Crystal record: Pb7S6Se (R-3)

The starting structure is that of PbS (Fm-3m), with 1/7 of the S replaced by Se in one ordered arrangement.

VASP relaxed the cell in r2SCAN, with PBE PAW potentials (S, Se, Pb_d), a 500 eV cutoff, Gaussian smearing of 0.02 eV. That geometry also served for the hybrid HSE06 (VASP). A copy was also relaxed with PBEsol (VASP).

Computing times, on virtual CPUs of a shared Intel Xeon server
Method | k-points | One run
r2SCAN (VASP) | 4×4×4 | not given
r2SCAN (GPAW) | 4×4×4 | 7.9 min on 8 CPUs
PBEsol (VASP) | 4×4×4 | not given
mBEEF (VASP) | 4×4×4 | not given
HSE06 (VASP) | 2×2×2 | not given
B3PW91 (PySCF) | 2×2×2 | not given
One run is the wall time to compute the 14-atom cell from scratch, at fixed geometry with those k-points, plus any analysis of its bands, orbitals and charges, which differs between methods.

Spin-orbit coupling is left out of the properties listed below, though the crystal holds Pb. The formation energy's elemental references include the S8 molecule.

Property | r2SCAN | HSE06 | PBEsol
Band gap (eV) | 0.70 | 0.90 | 0.20
Formation energy (eV/atom) | −0.674 | n/a | −0.547
Volume per atom (Å³) | 27.05 | n/a | 26.08

In r2SCAN the gap is direct; the valence edge is mainly S p and Pb s; the conduction edge is mainly Pb p and S s. The hybrid B3PW91 in the program PySCF disagrees on the band gap, giving 1.39 eV.

At 0 K, the machine-learned potential PET-MAD-S 1.6 finds no imaginary vibration at the zone centre.

The crystal is trigonal (R-3). Its primitive cell in fractional coordinates:
a, b, c = 7.352, 7.352, 7.352 Å; α, β, γ = 99.57°, 99.57°, 99.57°
S 0.0684 0.6436 0.7831
S 0.6436 0.7831 0.0684
S 0.2169 0.9316 0.3564
S 0.7831 0.0684 0.6436
S 0.3564 0.2169 0.9316
S 0.9316 0.3564 0.2169
Se 0.5 0.5 0.5
Pb 0.8642 0.717 0.4283
Pb 0.4283 0.8642 0.717
Pb 0 0 0
Pb 0.5717 0.1358 0.283
Pb 0.1358 0.283 0.5717
Pb 0.717 0.4283 0.8642
Pb 0.283 0.5717 0.1358